Relaxed structures: TaTe4

Films of TaTe4 with (110) faces were cut to different thicknesses. Each has the bulk's composition, and bare surfaces. The in-plane lattice was held at the bulk's, and all atoms relaxed.

The (110) surface of TaTe4 (P4/mcc), 9.2 Å film, relaxed in r2SCAN (VASP):
20
Lattice="6.9183 0 0 0 9.3595 0 0 0 21.9158" pbc="T T F"
Te 3.459 4.056 6.727
Te 0 5.303 6.727
Te 0 2.692 7.75
Te 3.459 6.667 7.75
Ta 1.73 4.68 8.92
Ta 5.189 4.68 8.92
Te 3.459 2.46 9.521
Te 0 6.899 9.521
Te 0 0.923 10.799
Te 3.459 8.436 10.799
Te 0 3.756 11.116
Te 3.459 5.603 11.116
Te 3.459 2.219 12.394
Te 0 7.14 12.394
Ta 1.73 0 12.996
Ta 5.189 0 12.996
Te 0 1.987 14.165
Te 3.459 7.372 14.165
Te 3.459 0.623 15.189
Te 0 8.736 15.189

The (110) surface of TaTe4 (P4/mcc), 13.8 Å film, relaxed in r2SCAN (VASP):
30
Lattice="6.9183 0 0 0 9.3595 0 0 0 26.5184" pbc="T T F"
Te 3.459 4.116 6.562
Te 0 5.243 6.562
Te 0 2.67 7.527
Te 3.459 6.689 7.527
Ta 1.73 4.68 8.756
Ta 5.189 4.68 8.756
Te 3.459 2.465 9.425
Te 0 6.895 9.425
Te 0 3.858 10.923
Te 3.459 5.501 10.923
Te 0 0.942 11.113
Te 3.459 8.417 11.113
Te 3.459 2.121 12.394
Te 0 7.239 12.394
Ta 1.73 0 13.259
Ta 5.189 0 13.259
Te 0 2.121 14.125
Te 3.459 7.239 14.125
Te 3.459 0.942 15.405
Te 0 8.417 15.405
Te 3.459 3.858 15.596
Te 0 5.501 15.596
Te 0 2.465 17.093
Te 3.459 6.895 17.093
Ta 1.73 4.68 17.763
Ta 5.189 4.68 17.763
Te 3.459 2.67 18.991
Te 0 6.689 18.991
Te 0 4.116 19.956
Te 3.459 5.243 19.956

The (110) surface of TaTe4 (P4/mcc), 13.8 Å film, relaxed in PBEsol (VASP):
30
Lattice="6.7855 0 0 0 9.2053 0 0 0 26.5184" pbc="T T F"
Te 3.393 4.023 6.666
Te 0 5.182 6.666
Te 0 2.596 7.669
Te 3.393 6.61 7.669
Ta 1.696 4.603 8.849
Ta 5.089 4.603 8.849
Te 3.393 2.385 9.472
Te 0 6.82 9.472
Te 0 3.794 11.018
Te 3.393 5.411 11.018
Te 0 0.904 11.108
Te 3.393 8.301 11.108
Te 3.393 2.121 12.406
Te 0 7.084 12.406
Ta 1.696 0 13.259
Ta 5.089 0 13.259
Te 0 2.121 14.112
Te 3.393 7.084 14.112
Te 3.393 0.904 15.411
Te 0 8.301 15.411
Te 3.393 3.794 15.5
Te 0 5.411 15.5
Te 0 2.385 17.047
Te 3.393 6.82 17.047
Ta 1.696 4.603 17.669
Ta 5.089 4.603 17.669
Te 3.393 2.596 18.849
Te 0 6.61 18.849
Te 0 4.023 19.852
Te 3.393 5.182 19.852

The (110) surface of TaTe4 (P4/mcc), 18.4 Å film, relaxed in r2SCAN (VASP):
40
Lattice="6.9183 0 0 0 9.3595 0 0 0 31.121" pbc="T T F"
Te 3.459 4.14 6.527
Te 0 5.219 6.527
Te 0 2.667 7.533
Te 3.459 6.692 7.533
Ta 1.73 4.68 8.735
Ta 5.189 4.68 8.735
Te 3.459 2.474 9.425
Te 0 6.885 9.425
Te 0 3.832 10.91
Te 3.459 5.527 10.91
Te 0 0.933 10.987
Te 3.459 8.427 10.987
Te 3.459 2.158 12.364
Te 0 7.201 12.364
Ta 1.73 0 13.148
Ta 5.189 0 13.148
Te 0 2.138 14.052
Te 3.459 7.222 14.052
Te 3.459 0.851 15.288
Te 0 8.509 15.288
Te 3.459 3.829 15.833
Te 0 5.531 15.833
Te 0 2.542 17.069
Te 3.459 6.818 17.069
Ta 1.73 4.68 17.973
Ta 5.189 4.68 17.973
Te 3.459 2.522 18.757
Te 0 6.838 18.757
Te 0 3.747 20.134
Te 3.459 5.613 20.134
Te 0 0.847 20.211
Te 3.459 8.512 20.211
Te 3.459 2.205 21.696
Te 0 7.154 21.696
Ta 1.73 0 22.386
Ta 5.189 0 22.386
Te 0 2.012 23.588
Te 3.459 7.347 23.588
Te 3.459 0.54 24.594
Te 0 8.82 24.594
